Crystal record: Y2MgAl (P4/mmm)

This crystal was modelled from Y2ZnAl (P4/mmm) by replacing Zn by Mg.

The geometry is from r2SCAN (our DFT code, 500 eV cutoff) under symmetry constraints. Values from the hybrid HSE06 (our DFT code) follow a separate relaxation.

Computing times, on virtual CPUs of a shared AMD EPYC server
Method | k-points | One run
r2SCAN (our DFT code) | 10×10×5 | 25 s on 1 CPU
rSCAN (VASP) | 10×10×5 | not given
HSE06 (our DFT code) | 8×8×4 | 32 s on 2 CPUs
HSE12s (our DFT code) | 8×8×4 | 33 s on 2 CPUs
One run is the wall time to compute the 4-atom cell from scratch, at fixed geometry with those k-points, plus any analysis of its bands, orbitals and charges, which differs between methods.

The plasma energy is the unscreened one, from the bands' slopes on the Fermi surface, which was sampled on a fine grid of its own, and not on the k-mesh. It is not the plasmon's energy, which is shifted by transitions between bands. Among metals that have been measured, Drude fits to optical data mostly come within 10% of such values for simple and noble metals. They are up to about 40% lower for transition metals and their compounds, and lower still for strongly correlated ones. The mean over directions is a root mean square. The resistivity is only the part that phonons cause in a perfect, ordered crystal, by the Boltzmann equation with harmonic phonons and no thermal expansion. In tests, half of 74 compounds measured 1.1 to 2 times r2SCAN's value, or 1.2 to 2.1 times PBEsol's, in part from their defects. A quarter measured more, carbides often several times as much, and a few about a third less than was computed. The mean over directions is the inverse of the mean conductivity, and is near a polycrystal's value. HSE06 tends to make a metal's bands too wide and its moments too large, so a GGA is often nearer to measurement.

The crystal is tetragonal (P4/mmm). Its primitive cell in POSCAR format:
Y2MgAl
1.0
3.6893 0 0
0 3.6893 0
0 0 7.4595
Al Mg Y
1 1 2
Direct
0.5 0.5 0.5
0.5 0.5 0
0 0 0.2628
0 0 0.7372

Formation energy (eV/atom): r2SCAN gives −0.320, HSE06 gives −0.347
Volume per atom (Å³): r2SCAN gives 25.38, HSE06 gives 25.31
Resistivity from phonons at 300 K (mean over directions), in μΩ cm: r2SCAN gives 34.2
Drude plasma energy (mean over directions), in eV: r2SCAN gives 3.02

It has no band gap in r2SCAN, and the states at the Fermi level are mainly Y d. It has none in HSE06 or HSE12s either. PBEsol in our DFT code disagrees on the resistivity from phonons at 300 K (mean over directions), giving 43.4 μΩ cm.

At 0 K, r2SCAN finds no imaginary vibration in a supercell of 128 atoms.